Crystal record: Y4As3Bi (Cmmm)

This crystal was modelled from La4Sb3Bi (I4/mmm) by replacing La by Y, then rearranging the Sb and Bi atoms into a pattern of space group Cmmm, then replacing Sb by As.

Method
We optimised the atoms and lattice with plane-wave r2SCAN in VASP, keeping the symmetry. For comparison we relaxed it with PBEsol (GPAW) and the machine-learned potential PET-OMat-S.

Computing times, on virtual CPUs of a shared Intel Xeon server
Method | k-points | One run
r2SCAN (VASP) | 5×5×8 | not given
PBEsol (GPAW) | 5×5×8 | 3.3 min on 2 CPUs
MS-PBEl (VASP) | 5×5×8 | not given
r2SCAN+rVV10 (VASP) | 5×5×8 | not given
HSE06 (VASP) | 4×4×8 | not given
PET-OMat-S | n/a | under 1 s on 1 CPU
One run is the wall time to compute the 8-atom cell from scratch, at fixed geometry with those k-points, plus any analysis of its bands, orbitals and charges, which differs between methods. HSE06 (VASP) takes its exact exchange from every second k-point along each axis.

The density of states is a broadened average over interpolated bands, and can be 20% or more from the value at the Fermi level itself.

Properties
Formation energy (eV/atom): r2SCAN gives −1.628, PBEsol gives −1.403, PET-OMat-S gives −1.352
Volume per atom (Å³): r2SCAN gives 26.33, PBEsol gives 25.29, PET-OMat-S gives 26.45
Bulk modulus (GPa): PET-OMat-S gives 68
Density of states at E_F (states/eV per atom): r2SCAN gives 0.09, PBEsol gives 0.13

It has no band gap in r2SCAN. It has none in HSE06 either.

Stability
At 0 K, PET-OMat-S finds no imaginary vibration in a supercell of 16 atoms.

Structure
Orthorhombic, Cmmm (No. 65), with a = 8.438 Å, b = 11.905 Å, c = 4.194 Å
As 4e (1/4, 1/4, 0), 2d (0, 0, 1/2)
Bi 2c (0, 1/2, 1/2)
Y 4j (0, 0.2434, 1/2), 4g (0.236, 0, 0)